Relaxed structures: Zn2As2O7

Biaxial strain was applied to Zn2As2O7 in the (010) plane. Positive strain is tensile. Indices refer to the conventional cell of the ordered crystal (C2/m). The atoms and the rest of the lattice relaxed, so that the only stress is the imposed one.

Zn2As2O7 (C2/m), -2% biaxial strain in the (010) plane, relaxed in r2SCAN (VASP):
{"group": "C2/m", "cell": {"a": 6.518, "b": 8.696, "c": 4.711, "beta": 104.32}, "sites": [["As", "4i", 0.2338, 0, 0.3965], ["O", "2c", 0, 0, 0.5], ["O", "4i", 0.0912, 0.5, 0.272], ["O", "8j", 0.2318, 0.1642, 0.207], ["Zn", "4g", 0, 0.3089, 0]]}

Zn2As2O7 (C2/m), -2% biaxial strain in the (010) plane, relaxed in PBEsol (VASP):
{"group": "C2/m", "cell": {"a": 6.335, "b": 8.844, "c": 4.727, "beta": 102.24}, "sites": [["As", "4i", 0.2448, 0, 0.3918], ["O", "2c", 0, 0, 0.5], ["O", "4i", 0.0837, 0.5, 0.2723], ["O", "8j", 0.2354, 0.1659, 0.2061], ["Zn", "4g", 0, 0.3056, 0]]}

Zn2As2O7 (C2/m), -1% biaxial strain in the (010) plane, relaxed in r2SCAN (VASP):
{"group": "C2/m", "cell": {"a": 6.584, "b": 8.585, "c": 4.759, "beta": 104.32}, "sites": [["As", "4i", 0.2328, 0, 0.4], ["O", "2c", 0, 0, 0.5], ["O", "4i", 0.0928, 0.5, 0.2725], ["O", "8j", 0.2321, 0.1652, 0.2094], ["Zn", "4g", 0, 0.3082, 0]]}

Zn2As2O7 (C2/m), -1% biaxial strain in the (010) plane, relaxed in PBEsol (VASP):
{"group": "C2/m", "cell": {"a": 6.4, "b": 8.714, "c": 4.776, "beta": 102.24}, "sites": [["As", "4i", 0.2434, 0, 0.3956], ["O", "2c", 0, 0, 0.5], ["O", "4i", 0.0858, 0.5, 0.2731], ["O", "8j", 0.2361, 0.167, 0.2081], ["Zn", "4g", 0, 0.3056, 0]]}

Zn2As2O7 (C2/m), +1% biaxial strain in the (010) plane, relaxed in r2SCAN (VASP):
{"group": "C2/m", "cell": {"a": 6.717, "b": 8.385, "c": 4.855, "beta": 104.32}, "sites": [["As", "4i", 0.2309, 0, 0.4064], ["O", "2c", 0, 0, 0.5], ["O", "4i", 0.0958, 0.5, 0.2738], ["O", "8j", 0.2321, 0.1671, 0.2139], ["Zn", "4g", 0, 0.3068, 0]]}

Zn2As2O7 (C2/m), +1% biaxial strain in the (010) plane, relaxed in PBEsol (VASP):
{"group": "C2/m", "cell": {"a": 6.529, "b": 8.475, "c": 4.872, "beta": 102.24}, "sites": [["As", "4i", 0.2408, 0, 0.4026], ["O", "2c", 0, 0, 0.5], ["O", "4i", 0.0897, 0.5, 0.2749], ["O", "8j", 0.2371, 0.1691, 0.212], ["Zn", "4g", 0, 0.3051, 0]]}

Zn2As2O7 (C2/m), +2% biaxial strain in the (010) plane, relaxed in r2SCAN (VASP):
{"group": "C2/m", "cell": {"a": 6.784, "b": 8.291, "c": 4.903, "beta": 104.32}, "sites": [["As", "4i", 0.2301, 0, 0.4095], ["O", "2c", 0, 0, 0.5], ["O", "4i", 0.097, 0.5, 0.2744], ["O", "8j", 0.2318, 0.168, 0.2162], ["Zn", "4g", 0, 0.3057, 0]]}

Zn2As2O7 (C2/m), +2% biaxial strain in the (010) plane, relaxed in PBEsol (VASP):
{"group": "C2/m", "cell": {"a": 6.594, "b": 8.367, "c": 4.92, "beta": 102.24}, "sites": [["As", "4i", 0.2395, 0, 0.4057], ["O", "2c", 0, 0, 0.5], ["O", "4i", 0.0913, 0.5, 0.2759], ["O", "8j", 0.2373, 0.1701, 0.2138], ["Zn", "4g", 0, 0.3047, 0]]}

Zn2As2O7 (C2/m), +2% biaxial strain in the (010) plane, other dimensions held, relaxed in r2SCAN (VASP):
{"group": "C2/m", "cell": {"a": 6.784, "b": 8.482, "c": 4.903, "beta": 104.32}, "sites": [["As", "4i", 0.229, 0, 0.4058], ["O", "2c", 0, 0, 0.5], ["O", "4i", 0.0981, 0.5, 0.2763], ["O", "8j", 0.2299, 0.1652, 0.213], ["Zn", "4g", 0, 0.3081, 0]]}

Zn2As2O7 (C2/m), +2% biaxial strain in the (010) plane, other dimensions held, relaxed in PBEsol (VASP):
{"group": "C2/m", "cell": {"a": 6.594, "b": 8.59, "c": 4.92, "beta": 102.24}, "sites": [["As", "4i", 0.2388, 0, 0.4015], ["O", "2c", 0, 0, 0.5], ["O", "4i", 0.0922, 0.5, 0.278], ["O", "8j", 0.2355, 0.1666, 0.2096], ["Zn", "4g", 0, 0.3067, 0]]}
